Computed properties of In4AlP4Bi (Cm)

This crystal was derived from In4AlP4Sb (Cm; itself made from InP by substitution) by replacing Sb by Bi.

Method
VASP relaxed the cell in PBE, with PBE PAW potentials (Al, P, In_d, Bi_d), a 450 eV cutoff, Gaussian smearing of 0.02 eV. That geometry also served for the hybrid PBE0 (VASP). A copy was also relaxed with the machine-learned potential SevenNet-0.

Computing times, on virtual CPUs of a shared server
Method | k-points | One run
PBE (VASP) | 6×4×6 | 2.9 min on 6 CPUs
TPSS (VASP) | 6×4×6 | 9.6 min on 8 CPUs
PBE0 (VASP) | 3×2×3 | 4.3 min on 16 CPUs
SevenNet-0 | n/a | under 1 s on 1 CPU
One run is the wall time to compute the 10-atom cell from scratch, at fixed geometry with those k-points, plus any analysis of its bands, orbitals and charges, which differs between methods.

Spin-orbit coupling is left out of the properties listed below, though the crystal holds Bi. The formation energy's elemental references include orthorhombic P.

Structure
Monoclinic, Cm (No. 8), with a = 22.227 Å, b = 4.240 Å, c = 6.043 Å, β = 105.4°
Al 2a (0.7871, 0, 0.775)
P 2a (0.7009, 0, 0.938), 2a (0.1059, 0, 0.347), 2a (0.5053, 0, 0.751), 2a (0.2935, 0, 0.574)
In 2a (0.0098, 0, 0.000), 2a (0.3976, 0, 0.452), 2a (0.2043, 0, 0.192), 2a (0.6019, 0, 0.589)
Bi 2a (0.8937, 0, 0.132)

Stability
At 0 K, SevenNet-0 finds no imaginary vibration in a supercell of 80 atoms.

Properties
Method | Band gap (eV) | Formation energy (eV/atom) | Volume per atom (Å³) | Bulk modulus (GPa)
PBE | 0.00 | −0.192 | 27.46 | n/a
PBE0 | 0.56 | n/a | n/a | n/a
SevenNet-0 | n/a | −0.188 | 27.46 | 49

It has no band gap in PBE. The tight-binding model GFN1-xTB has no result, as it failed a test of convergence.